Computed properties of Na2Zn (I4/mcm)

This crystal was built from Na2Au (I4/mcm) by replacing Au by Zn.

PBE: plane-wave DFT (our DFT code), gave the structure
MACE-MPA-0: machine-learned potential, relaxed for itself
r2SCAN: meta-GGA DFT (our DFT code), relaxed for itself
PBEsol: plane-wave DFT (VASP), relaxed for itself

Computing times, on virtual CPUs of a shared Intel Xeon (Granite Rapids) server
Method | k-points | One run
PBE (our DFT code) | 9×9×9 | 58 s on 1 CPU
PBEsol (VASP) | 9×9×9 | not given
r2SCAN (our DFT code) | 9×9×9 | 1.7 min on 1 CPU
MACE-MPA-0 | n/a | under 1 s on 1 CPU
One run is the wall time to compute the 6-atom cell from scratch, at fixed geometry with those k-points, plus any analysis of its bands, orbitals and charges, which differs between methods.

The density of states is a broadened average over interpolated bands, and can be 20% or more from the value at the Fermi level itself.

The crystal is tetragonal (I4/mcm). Its primitive cell in POSCAR format:
Na2Zn
1.0
-3.8717 3.8717 2.7432
3.8717 -3.8717 2.7432
3.8717 3.8717 -2.7432
Na Zn
4 2
Direct
0.1642 0.3358 0.5
0.3358 0.8358 0.1716
0.8358 0.6642 0.5
0.6642 0.1642 0.8284
0.75 0.75 0
0.25 0.25 0

Formation energy (eV/atom): PBE gives 0.028, MACE-MPA-0 gives 0.010, r2SCAN gives 0.038, PBEsol gives 0.064
Volume per atom (Å³): PBE gives 27.41, MACE-MPA-0 gives 27.17, r2SCAN gives 26.14, PBEsol gives 25.80
Bulk modulus (GPa): PBE gives 14, MACE-MPA-0 gives 14
Density of states at E_F (states/eV per atom): PBE gives 0.43, r2SCAN gives 0.34, PBEsol gives 0.37
Shear modulus (GPa): PBE gives 7, MACE-MPA-0 gives 7
Highest phonon at Γ (cm⁻¹): PBE gives 153, MACE-MPA-0 gives 171, r2SCAN gives 227

It has no band gap in PBE. Local-orbital LDA in the program SIESTA disagrees on the volume per atom, giving 23.26 Å³.

At 0 K, PBE finds no imaginary vibration at the zone centre. In PBE it is unstable against its elements.